SrLaAuSTe2 (Cmcm)

The starting structure is a calculated one from the Open Quantum Materials Database.

How was it computed?
We optimised the atoms and lattice with plane-wave HSE06 in our DFT code, keeping the symmetry. We then ran r2SCAN+SOC (our DFT code) and the hybrid HISS+SOC (our DFT code) on the result. For comparison we relaxed it with r2SCAN (our DFT code).

Computing times, on virtual CPUs of a shared AMD EPYC server
Method | k-points | One run
HSE06 (our DFT code) | 7×7×3 | 60 s on 8 CPUs
r2SCAN (our DFT code) | 7×7×3 | 2.5 min on 1 CPU
TM (VASP) | 7×7×3 | not given
r2SCAN+SOC (our DFT code) | 7×7×3 | 72 s on 6 CPUs
HISS+SOC (our DFT code) | 4×4×2 | 2.8 min on 8 CPUs
One run is the wall time to compute the 12-atom cell from scratch, at fixed geometry with those k-points, plus any analysis of its bands, orbitals and charges, which differs between methods. Semilocal runs correct the energies, forces and stresses of HISS+SOC (our DFT code) for a coarse k-mesh, and a single run's time leaves them out.

The formation energy's elemental references include the S8 molecule. HISS is a doubly range-separated hybrid on PBE, with exact exchange only at middle range.

Where are the atoms?
data_SrLaAuSTe2
_symmetry_space_group_name_H-M 'Cmcm'
_symmetry_Int_Tables_number 63
_cell_length_a 4.404
_cell_length_b 14.615
_cell_length_c 10.895
_cell_angle_alpha 90
_cell_angle_beta 90
_cell_angle_gamma 90
loop_
_atom_site_label
_atom_site_fract_x
_atom_site_fract_y
_atom_site_fract_z
S1 0 0.0759 0.25
Sr1 0 0.7228 0.25
Te1 0 0.3469 0.0659
La1 0 0 0
Au1 0 0.4767 0.25

What is known of its stability?
At 0 K, PBEsol in our DFT code finds no imaginary vibration at the zone centre, though the machine-learned potential SevenNet-l3i5 finds it unstable, with imaginary vibration at the zone centre (down to 25i cm⁻¹).

What does the calculation predict?
Property | Method and value
Band gap (eV) | HSE06 gives 1.46, r2SCAN gives 1.09, r2SCAN+SOC gives 0.98, HISS+SOC gives 1.53
Formation energy (eV/atom) | HSE06 gives −1.541, r2SCAN gives −1.582
Volume per atom (Å³) | HSE06 gives 29.22, r2SCAN gives 29.43
Harmonic-mean hole mass (m_e) | r2SCAN gives 0.40, r2SCAN+SOC gives 0.36, HISS+SOC gives 0.36